Tetragonal NaLiBeGeSe4 from first principles

This crystal was derived from Na2BeGeSe4 (I-4) by replacing 50% of the Na by Li in an ordered pattern.

Method
GPAW relaxed the cell in PBEsol, with GPAW's PBE PAW data sets, plane waves to 400 eV, Gaussian smearing of 0.02 eV. A copy was also relaxed with the hybrid HSE06 (VASP), the machine-learned potential MACE-MPA-0+D3(BJ) and r2SCAN (GPAW).

Computing times, on virtual CPUs of a shared Intel Xeon server
Method | k-points | One run
PBEsol (GPAW) | 6×6×6 | 83 s on 2 CPUs
r2SCAN (GPAW) | 6×6×6 | 2.5 min on 2 CPUs
HSE06 (VASP) | 3×3×3 | not given
HSE03 (VASP) | 3×3×3 | not given
MACE-MPA-0+D3(BJ) | n/a | under 1 s on 1 CPU
One run is the wall time to compute the 8-atom cell from scratch, at fixed geometry with those k-points, plus any analysis of its bands, orbitals and charges, which differs between methods. Semilocal runs correct the energies, forces and stresses of HSE06 (VASP) and HSE03 (VASP) for a coarse k-mesh, and a single run's time leaves them out.

The HSE06 k-mesh is coarse, which can put its gap about 0.05 eV off.

Structure
data_NaLiBeGeSe4
_symmetry_space_group_name_H-M 'I-4'
_symmetry_Int_Tables_number 82
_cell_length_a 6.275
_cell_length_b 6.275
_cell_length_c 9.229
_cell_angle_alpha 90
_cell_angle_beta 90
_cell_angle_gamma 90
loop_
_atom_site_label
_atom_site_fract_x
_atom_site_fract_y
_atom_site_fract_z
Be1 0 0 0.5
Li1 0 0 0
Na1 0.5 0 0.25
Ge1 0 0.5 0.25
Se1 0.2444 0.3057 0.1056

Na has 4 Se at 2.83 Å; Li has 4 Se at 2.64 Å; Be has 4 Se at 2.24 Å.

Properties
Property | PBEsol | HSE06 | MACE-MPA-0+D3(BJ) | r2SCAN
Band gap (eV) | 1.98 | 3.10 | n/a | 2.44
Formation energy (eV/atom) | −0.756 | −0.881 | −0.789 | n/a
Volume per atom (Å³) | 22.71 | 23.11 | 22.06 | 23.09
Bulk modulus (GPa) | 36 | n/a | 39 | 38
Harmonic-mean electron mass (m_e) | 0.657 | 0.669 | n/a | n/a
Harmonic-mean hole mass (m_e) | 0.64 | 0.61 | n/a | n/a
Shear modulus (GPa) | 14 | n/a | 15 | 15
Debye temperature from elasticity (K) | 220 | n/a | 227 | 230

In PBEsol the gap is indirect; the valence edge is mainly Se p; the conduction edge is mainly Se p and Ge s.

Stability
At 0 K, PBEsol finds no imaginary vibration at the zone centre.